Relaxed structures: Hf2TiNiSi4

In Hf2TiNiSi4, every Ti atom was replaced by Zr, Nb or Ta. Each began in the structure of Hf2TiNiSi4, and the atoms and the lattice relaxed within its symmetry.

Hf2TiNiSi4 (Pm), relaxed in PBE (VASP):
{"group": "Pm", "cell": {"a": 5.095, "b": 3.789, "c": 6.493, "beta": 100.27}, "sites": [["Hf", "1a", 0.6488, 0, 0.3213], ["Hf", "1b", 0.112, 0.5, 0.2023], ["Ni", "1b", 0.4609, 0.5, 0.6037], ["Si", "1a", 0.2089, 0, 0.5229], ["Si", "1a", 0.2839, 0, 0.9398], ["Si", "1b", 0.5849, 0.5, 0.0119], ["Si", "1b", 0.917, 0.5, 0.5795], ["Ti", "1a", 0.7836, 0, 0.8186]]}

Hf2TiNiSi4 (Pm), relaxed in r2SCAN+rVV10 (VASP):
{"group": "Pm", "cell": {"a": 5.046, "b": 3.761, "c": 6.464, "beta": 100.22}, "sites": [["Hf", "1a", 0.6483, 0, 0.3207], ["Hf", "1b", 0.1128, 0.5, 0.2036], ["Ni", "1b", 0.4619, 0.5, 0.6019], ["Si", "1a", 0.2095, 0, 0.5265], ["Si", "1a", 0.2837, 0, 0.9409], ["Si", "1b", 0.5842, 0.5, 0.0113], ["Si", "1b", 0.9171, 0.5, 0.5779], ["Ti", "1a", 0.7825, 0, 0.8172]]}

Hf2ZrNiSi4 (Pm), relaxed in r2SCAN+rVV10 (VASP):
{"group": "Pm", "cell": {"a": 5.07, "b": 3.718, "c": 7.05, "beta": 99.75}, "sites": [["Hf", "1a", 0.6475, 0, 0.3272], ["Hf", "1b", 0.1094, 0.5, 0.2074], ["Ni", "1b", 0.4603, 0.5, 0.5602], ["Si", "1a", 0.2054, 0, 0.5113], ["Si", "1a", 0.2919, 0, 0.9677], ["Si", "1b", 0.5864, 0.5, 0.0389], ["Si", "1b", 0.9244, 0.5, 0.5686], ["Zr", "1a", 0.7746, 0, 0.8187]]}

Hf2NbNiSi4 (Pm), relaxed in r2SCAN+rVV10 (VASP):
{"group": "Pm", "cell": {"a": 5.066, "b": 3.727, "c": 6.588, "beta": 99.38}, "sites": [["Hf", "1a", 0.6452, 0, 0.3215], ["Hf", "1b", 0.1131, 0.5, 0.204], ["Nb", "1a", 0.7902, 0, 0.82], ["Ni", "1b", 0.4574, 0.5, 0.5904], ["Si", "1a", 0.2054, 0, 0.5248], ["Si", "1a", 0.2888, 0, 0.947], ["Si", "1b", 0.5865, 0.5, 0.0189], ["Si", "1b", 0.9134, 0.5, 0.5734]]}

Hf2TaNiSi4 (Pm), relaxed in r2SCAN+rVV10 (VASP):
{"group": "Pm", "cell": {"a": 5.06, "b": 3.736, "c": 6.562, "beta": 99.67}, "sites": [["Hf", "1a", 0.6464, 0, 0.3212], ["Hf", "1b", 0.112, 0.5, 0.2034], ["Ni", "1b", 0.4596, 0.5, 0.5924], ["Si", "1a", 0.2085, 0, 0.5249], ["Si", "1a", 0.2863, 0, 0.9468], ["Si", "1b", 0.584, 0.5, 0.018], ["Si", "1b", 0.9158, 0.5, 0.5741], ["Ta", "1a", 0.7875, 0, 0.8194]]}
